Orthorhombic Sc2ZrIn from first principles

The starting structure is a calculated one from the Alexandria database (agm003180560).

How was it computed?
We optimised the atoms and lattice with plane-wave PBEsol in our DFT code, keeping the symmetry. For comparison we relaxed it with the machine-learned potential PET-OMat-S.

Computing times, on virtual CPUs of a shared AMD EPYC server
Method | k-points | One run
PBEsol (our DFT code) | 12×9×6 | 27 s on 1 CPU
r2SCAN (our DFT code) | 12×9×6 | 29 s on 1 CPU
MS-B86bl (VASP) | 12×9×6 | not given
HSE06 (our DFT code) | 10×7×5 | 48 s on 2 CPUs
PET-OMat-S | n/a | under 1 s on 1 CPU
One run is the wall time to compute the 4-atom cell from scratch, at fixed geometry with those k-points, plus any analysis of its bands, orbitals and charges, which differs between methods.

The plasma energy is the unscreened one, from the bands' slopes on the Fermi surface, which was sampled on a fine grid of its own, and not on the k-mesh. It is not the plasmon's energy, which is shifted by transitions between bands. Among metals that have been measured, Drude fits to optical data mostly come within 10% of such values for simple and noble metals. They are up to about 40% lower for transition metals and their compounds, and lower still for strongly correlated ones. The mean over directions is a root mean square. The product ρλ of resistivity and mean free path follows from the Fermi surface alone, which was sampled on a fine grid of its own, and not on the k-mesh. It assumes one mean free path λ for all electrons, and gives neither ρ nor λ by itself. The smaller it is, the less resistivity a thin film's or wire's surfaces add. As a guide to real films it is rough: among metals that have been measured, fits to resistivity against thickness match it for some, and are larger for most, at times tenfold. The mean over directions is a harmonic one.

What does the calculation predict?
Property | Method and value
Formation energy (eV/atom) | PBEsol gives −0.244, PET-OMat-S gives −0.210
Volume per atom (Å³) | PBEsol gives 22.13, PET-OMat-S gives 23.19
Drude plasma energy (mean over directions), in eV | PBEsol gives 2.98
Resistivity times mean free path, ρλ (mean over directions), in 10⁻¹⁶ Ω m² | PBEsol gives 16.7

It has no band gap in PBEsol, and the states at the Fermi level are mainly Sc d and Zr d. It has none in HSE06 either.

What is known of its stability?
At 0 K, PBEsol finds an imaginary vibration in a supercell of 480 atoms, which may only come from too few k-points, though PBEsol in the program VASP finds no imaginary vibration at the zone centre.

Where are the atoms?
The crystal is orthorhombic, Pmmm (No. 47), with a = 3.191 Å, b = 4.342 Å, c = 6.389 Å. Its sites are Sc 2q (0, 0, 0.246); Zr 1f (1/2, 1/2, 0); In 1h (1/2, 1/2, 1/2).